Relaxed structures: ZrTa5C6

In ZrTa5C6, one C atom in 24 (site 1 of 3) was replaced by N or Se. All runs used one cell of 48 atoms, in which the atoms and the lattice relaxed.

ZrTa5C6 (P-3m1), relaxed in PBEsol (VASP):
{"group": "P-3m1", "cell": {"a": 3.166, "c": 15.515}, "sites": [["C", "2c", 0, 0, 0.2538], ["C", "2d", "1/3", "2/3", 0.4178], ["C", "2d", "1/3", "2/3", 0.9095], ["Ta", "1b", 0, 0, 0.5], ["Ta", "2d", "1/3", "2/3", 0.171], ["Ta", "2d", "1/3", "2/3", 0.6643], ["Zr", "1a", 0, 0, 0]]}

N substituting for C (site 1 of 3) in ZrTa5C6 (P-3m1), 1 in 24, relaxed in PBEsol (VASP):
{"group": "P3m1", "cell": {"a": 6.326, "c": 15.508}, "sites": [["C", "1a", 0, 0, 0.5822], ["C", "1b", "1/3", "2/3", 0.4172], ["C", "1b", "1/3", "2/3", 0.9108], ["C", "1c", "2/3", "1/3", 0.2532], ["C", "1c", "2/3", "1/3", 0.7465], ["C", "3d", 0.0001, 0.5, 0.0902], ["C", "3d", 0.0002, 0.5001, 0.5821], ["C", "3d", 0.1663, 0.3327, 0.2533], ["C", "3d", 0.1666, 0.3332, 0.7463], ["C", "3d", 0.3326, 0.1663, 0.9099], ["C", "3d", 0.3329, 0.1664, 0.4177], ["N", "1a", 0, 0, 0.091], ["Ta", "1a", 0, 0, 0.335], ["Ta", "1a", 0, 0, 0.8293], ["Ta", "1b", "1/3", "2/3", 0.1709], ["Ta", "1b", "1/3", "2/3", 0.6644], ["Ta", "1c", "2/3", "1/3", 0.5], ["Ta", "3d", 0.0003, 0.5002, 0.8296], ["Ta", "3d", 0.1666, 0.3331, 0.5002], ["Ta", "3d", 0.3337, 0.1669, 0.6643], ["Ta", "3d", 0.3384, 0.1692, 0.1717], ["Ta", "3d", 0.5012, 0.0023, 0.3347], ["Zr", "1c", "2/3", "1/3", 0.9999], ["Zr", "3d", 0.1669, 0.3339, 0.9997]]}

Se substituting for C (site 1 of 3) in ZrTa5C6 (P-3m1), 1 in 24, relaxed in PBEsol (VASP):
{"group": "P3m1", "cell": {"a": 6.377, "c": 15.669}, "sites": [["C", "1a", 0, 0, 0.5826], ["C", "1b", "1/3", "2/3", 0.4194], ["C", "1b", "1/3", "2/3", 0.9018], ["C", "1c", "2/3", "1/3", 0.2678], ["C", "1c", "2/3", "1/3", 0.7439], ["C", "3d", 0.0008, 0.5004, 0.5821], ["C", "3d", 0.0011, 0.5006, 0.09], ["C", "3d", 0.1662, 0.3324, 0.7439], ["C", "3d", 0.1667, 0.3335, 0.2555], ["C", "3d", 0.3307, 0.1653, 0.4205], ["C", "3d", 0.3336, 0.1668, 0.9065], ["Se", "1a", 0, 0, 0.0932], ["Ta", "1a", 0, 0, 0.3376], ["Ta", "1a", 0, 0, 0.8248], ["Ta", "1b", "1/3", "2/3", 0.1702], ["Ta", "1b", "1/3", "2/3", 0.6644], ["Ta", "1c", "2/3", "1/3", 0.5007], ["Ta", "3d", 0.1675, 0.3351, 0.5028], ["Ta", "3d", 0.3372, 0.1686, 0.6624], ["Ta", "3d", 0.3711, 0.1856, 0.181], ["Ta", "3d", 0.5009, 0.0018, 0.3377], ["Ta", "3d", 0.5024, 0.0048, 0.8264], ["Zr", "1c", "2/3", "1/3", 0.001], ["Zr", "3d", 0.175, 0.35, 0.9889]]}
